Relaxed structures: AsP

One point defect at a time was put into AsP: P vacancy; As vacancy; O interstitial. The perfect cell has 36 atoms. Its lattice was held, and the atoms relaxed.

AsP (P3m1), relaxed in rVV10:
{"group": "P3m1", "cell": {"a": 3.519, "c": 4.391}, "sites": [["As", "1a", 0, 0, 0.9717], ["P", "1b", "1/3", "2/3", 0.2708]]}

A neutral P vacancy in AsP (P3m1), 36-atom cell, relaxed in rVV10:
{"group": "R3m", "cell": {"a": 10.558, "c": 26.343}, "sites": [["As", "9b", 0.2206, 0.1103, 0.6143], ["As", "9b", 0.2214, 0.4428, 0.6167], ["As", "9b", 0.2218, 0.1109, 0.2832], ["As", "9b", 0.2218, 0.4436, 0.7815], ["As", "9b", 0.2219, 0.1109, 0.7846], ["As", "9b", 0.222, 0.4439, 0.1143], ["P", "3a", 0, 0, 0.0649], ["P", "3a", 0, 0, 0.2334], ["P", "3a", 0, 0, 0.3985], ["P", "3a", 0, 0, 0.5633], ["P", "3a", 0, 0, 0.9009], ["P", "18c", 0.0007, 0.3324, 0.8992], ["P", "18c", 0.0095, 0.3403, 0.4001]]}

A neutral P vacancy in AsP (P3m1), 36-atom cell, relaxed in r2SCAN+D3(BJ):
{"group": "R3m", "cell": {"a": 10.314, "c": 26.62}, "sites": [["As", "9b", 0.1098, 0.5549, 0.3841], ["As", "9b", 0.1101, 0.2202, 0.0528], ["As", "9b", 0.1104, 0.5552, 0.2193], ["As", "9b", 0.1107, 0.2213, 0.883], ["As", "9b", 0.1109, 0.5554, 0.8861], ["As", "9b", 0.111, 0.5555, 0.0508], ["P", "3a", 0, 0, 0.1026], ["P", "3a", 0, 0, 0.2674], ["P", "3a", 0, 0, 0.4323], ["P", "3a", 0, 0, 0.6011], ["P", "3a", 0, 0, 0.7654], ["P", "18c", 0.0014, 0.334, 0.4334], ["P", "18c", 0.0026, 0.3266, 0.9326]]}

A neutral As vacancy in AsP (P3m1), 36-atom cell, relaxed in rVV10:
{"group": "R3m", "cell": {"a": 10.558, "c": 26.343}, "sites": [["As", "3a", 0, 0, 0.1736], ["As", "3a", 0, 0, 0.3379], ["As", "3a", 0, 0, 0.5045], ["As", "3a", 0, 0, 0.6718], ["As", "3a", 0, 0, 0.8377], ["As", "18c", 0.001, 0.3341, 0.5054], ["As", "18c", 0.0029, 0.3258, 0.0032], ["P", "9b", 0.1098, 0.2195, 0.9524], ["P", "9b", 0.1099, 0.555, 0.4549], ["P", "9b", 0.11, 0.555, 0.956], ["P", "9b", 0.1103, 0.5551, 0.2888], ["P", "9b", 0.1106, 0.2212, 0.1231], ["P", "9b", 0.1111, 0.2221, 0.4549]]}

A neutral As vacancy in AsP (P3m1), 36-atom cell, relaxed in r2SCAN+D3(BJ):
{"group": "R3m", "cell": {"a": 10.314, "c": 26.62}, "sites": [["As", "3a", 0, 0, 0.1629], ["As", "3a", 0, 0, 0.329], ["As", "3a", 0, 0, 0.4962], ["As", "3a", 0, 0, 0.663], ["As", "3a", 0, 0, 0.8266], ["As", "18c", 0.0004, 0.3327, 0.1618], ["As", "18c", 0.01, 0.3406, 0.6643], ["P", "9b", 0.2195, 0.1097, 0.0469], ["P", "9b", 0.2208, 0.1104, 0.8761], ["P", "9b", 0.2216, 0.4433, 0.8777], ["P", "9b", 0.2218, 0.4436, 0.3771], ["P", "9b", 0.222, 0.444, 0.0441], ["P", "9b", 0.2221, 0.4442, 0.211]]}

A neutral O interstitial in AsP (P3m1), 36-atom cell, relaxed in rVV10:
{"group": "R3m", "cell": {"a": 10.558, "c": 26.343}, "sites": [["As", "9b", 0.1028, 0.5514, 0.2286], ["As", "9b", 0.1083, 0.5541, 0.3933], ["As", "9b", 0.1102, 0.2204, 0.8908], ["As", "9b", 0.1103, 0.2206, 0.227], ["As", "9b", 0.1105, 0.221, 0.0586], ["As", "9b", 0.1111, 0.2221, 0.3939], ["O", "3a", 0, 0, 0.8038], ["P", "9b", 0.2026, 0.1013, 0.8371], ["P", "9b", 0.217, 0.1085, 0.5159], ["P", "9b", 0.221, 0.1105, 0.3437], ["P", "9b", 0.2211, 0.1106, 0.6773], ["P", "9b", 0.2213, 0.1106, 0.1767], ["P", "9b", 0.2219, 0.1109, 0.0085]]}

A neutral O interstitial in AsP (P3m1), 36-atom cell, relaxed in r2SCAN+D3(BJ):
{"group": "R3m", "cell": {"a": 10.314, "c": 26.62}, "sites": [["As", "9b", 0.217, 0.434, 0.7719], ["As", "9b", 0.2198, 0.1099, 0.4399], ["As", "9b", 0.2201, 0.1101, 0.777], ["As", "9b", 0.2207, 0.4415, 0.6078], ["As", "9b", 0.2214, 0.1107, 0.6086], ["As", "9b", 0.2222, 0.1111, 0.2738], ["O", "3a", 0, 0, 0.8604], ["P", "9b", 0.1007, 0.2014, 0.8295], ["P", "9b", 0.1085, 0.2171, 0.1492], ["P", "9b", 0.1103, 0.2206, 0.4892], ["P", "9b", 0.1106, 0.2212, 0.9891], ["P", "9b", 0.1106, 0.2212, 0.3226], ["P", "9b", 0.1109, 0.2217, 0.6575]]}
